Relaxed structures: Y2MnSnO6

In Y2MnSnO6, one Y atom in 8 (site 2 of 2) was replaced by Er, Pb or Bi. All runs used one cell of 40 atoms, in which the atoms and the lattice relaxed.

Y2MnSnO6 (R3), spin-polarized, relaxed in r2SCAN+rVV10:
{"group": "R3", "cell": {"a": 5.577, "c": 14.401}, "sites": [["Mn", "3a", 0, 0, 0.7791], ["O", "9b", 0.0124, 0.386, 0.5543], ["O", "9b", 0.0254, 0.7268, 0.3845], ["Sn", "3a", 0, 0, 0.288], ["Y", "3a", 0, 0, 0.0022], ["Y", "3a", 0, 0, 0.5043]]}

Pb substituting for Y (site 2 of 2) in Y2MnSnO6 (R3), 1 in 8, spin-polarized, relaxed in r2SCAN:
{"group": "R3", "cell": {"a": 11.193, "c": 14.277}, "sites": [["Mn", "3a", 0, 0, 0.7822], ["Mn", "9b", 0.0013, 0.5017, 0.7823], ["O", "9b", 0.0274, 0.3583, 0.2185], ["O", "9b", 0.0303, 0.183, 0.7172], ["O", "9b", 0.0311, 0.6852, 0.7198], ["O", "9b", 0.0344, 0.8618, 0.2148], ["O", "9b", 0.1261, 0.6774, 0.2184], ["O", "9b", 0.1498, 0.468, 0.7189], ["O", "9b", 0.1556, 0.1391, 0.8906], ["O", "9b", 0.1642, 0.0293, 0.3744], ["Pb", "3a", 0, 0, 0.5179], ["Sn", "3a", 0, 0, 0.2877], ["Sn", "9b", 0.1661, 0.8309, 0.6217], ["Y", "3a", 0, 0, 0.0075], ["Y", "9b", 0.0017, 0.4995, 0.0037], ["Y", "9b", 0.1663, 0.8313, 0.841]]}

Pb substituting for Y (site 2 of 2) in Y2MnSnO6 (R3), 1 in 8, spin-polarized, relaxed in PBEsol:
{"group": "R3", "cell": {"a": 11.151, "c": 14.211}, "sites": [["Mn", "3a", 0, 0, 0.7819], ["Mn", "9b", 0.0017, 0.5017, 0.7822], ["O", "9b", 0.0279, 0.3558, 0.2185], ["O", "9b", 0.0297, 0.1817, 0.7177], ["O", "9b", 0.0314, 0.6838, 0.7198], ["O", "9b", 0.0334, 0.8598, 0.2158], ["O", "9b", 0.126, 0.6785, 0.2171], ["O", "9b", 0.1498, 0.4691, 0.7195], ["O", "9b", 0.1538, 0.1377, 0.8891], ["O", "9b", 0.164, 0.027, 0.3769], ["Pb", "3a", 0, 0, 0.5177], ["Sn", "3a", 0, 0, 0.2887], ["Sn", "9b", 0.1668, 0.8314, 0.6207], ["Y", "3a", 0, 0, 0.0071], ["Y", "9b", 0.0017, 0.5003, 0.0036], ["Y", "9b", 0.1659, 0.8307, 0.8404]]}

Pb substituting for Y (site 2 of 2) in Y2MnSnO6 (R3), 1 in 8, spin-polarized, relaxed in r2SCAN+rVV10:
{"group": "R3", "cell": {"a": 11.175, "c": 14.158}, "sites": [["Mn", "3a", 0, 0, 0.7823], ["Mn", "9b", 0.0014, 0.5017, 0.7822], ["O", "9b", 0.0284, 0.359, 0.2177], ["O", "9b", 0.0304, 0.1829, 0.7173], ["O", "9b", 0.0313, 0.685, 0.7199], ["O", "9b", 0.0351, 0.8623, 0.2141], ["O", "9b", 0.1261, 0.6775, 0.218], ["O", "9b", 0.1492, 0.4676, 0.7187], ["O", "9b", 0.1553, 0.1387, 0.8903], ["O", "9b", 0.1648, 0.0302, 0.3739], ["Pb", "3a", 0, 0, 0.5194], ["Sn", "3a", 0, 0, 0.2875], ["Sn", "9b", 0.1661, 0.831, 0.6215], ["Y", "3a", 0, 0, 0.0088], ["Y", "9b", 0.0018, 0.4996, 0.0049], ["Y", "9b", 0.1665, 0.8313, 0.8423]]}

Bi substituting for Y (site 2 of 2) in Y2MnSnO6 (R3), 1 in 8, spin-polarized, relaxed in r2SCAN:
{"group": "R3", "cell": {"a": 11.214, "c": 14.469}, "sites": [["Bi", "3a", 0, 0, 0.507], ["Mn", "3a", 0, 0, 0.7778], ["Mn", "9b", 0.0025, 0.5013, 0.7794], ["O", "9b", 0.0235, 0.8531, 0.2233], ["O", "9b", 0.0243, 0.3505, 0.222], ["O", "9b", 0.03, 0.1841, 0.7157], ["O", "9b", 0.0321, 0.6847, 0.7175], ["O", "9b", 0.1323, 0.6728, 0.2183], ["O", "9b", 0.1473, 0.0107, 0.3875], ["O", "9b", 0.1548, 0.4708, 0.7183], ["O", "9b", 0.1587, 0.1386, 0.8873], ["Sn", "3a", 0, 0, 0.2892], ["Sn", "9b", 0.1666, 0.3356, 0.6208], ["Y", "3a", 0, 0, 0.0011], ["Y", "9b", 0.0009, 0.5025, 0.5032], ["Y", "9b", 0.1648, 0.8311, 0.3348]]}

Bi substituting for Y (site 2 of 2) in Y2MnSnO6 (R3), 1 in 8, spin-polarized, relaxed in PBEsol:
{"group": "R3", "cell": {"a": 11.17, "c": 14.405}, "sites": [["Bi", "3a", 0, 0, 0.5076], ["Mn", "3a", 0, 0, 0.777], ["Mn", "9b", 0.0032, 0.5019, 0.7787], ["O", "9b", 0.0242, 0.8521, 0.2228], ["O", "9b", 0.0249, 0.3494, 0.2218], ["O", "9b", 0.0291, 0.1831, 0.7166], ["O", "9b", 0.0313, 0.6841, 0.7183], ["O", "9b", 0.1334, 0.6748, 0.2179], ["O", "9b", 0.1494, 0.0119, 0.3878], ["O", "9b", 0.1547, 0.4715, 0.7191], ["O", "9b", 0.157, 0.1383, 0.8871], ["Sn", "3a", 0, 0, 0.2889], ["Sn", "9b", 0.1666, 0.3355, 0.6203], ["Y", "3a", 0, 0, 0.0011], ["Y", "9b", 0, 0.5019, 0.0015], ["Y", "9b", 0.0008, 0.5023, 0.5031]]}

Bi substituting for Y (site 2 of 2) in Y2MnSnO6 (R3), 1 in 8, spin-polarized, relaxed in r2SCAN+rVV10:
{"group": "R3", "cell": {"a": 11.196, "c": 14.35}, "sites": [["Bi", "3a", 0, 0, 0.5086], ["Mn", "3a", 0, 0, 0.7776], ["Mn", "9b", 0.0026, 0.5011, 0.7795], ["O", "9b", 0.0242, 0.8535, 0.223], ["O", "9b", 0.0249, 0.3504, 0.2216], ["O", "9b", 0.0303, 0.184, 0.7156], ["O", "9b", 0.0327, 0.6844, 0.7172], ["O", "9b", 0.1318, 0.6729, 0.2176], ["O", "9b", 0.1473, 0.0108, 0.3879], ["O", "9b", 0.1544, 0.4706, 0.7181], ["O", "9b", 0.1585, 0.1377, 0.8864], ["Sn", "3a", 0, 0, 0.2894], ["Sn", "9b", 0.1664, 0.3356, 0.6203], ["Y", "3a", 0, 0, 0.0019], ["Y", "9b", 0.0008, 0.5027, 0.5041], ["Y", "9b", 0.1645, 0.8309, 0.336]]}
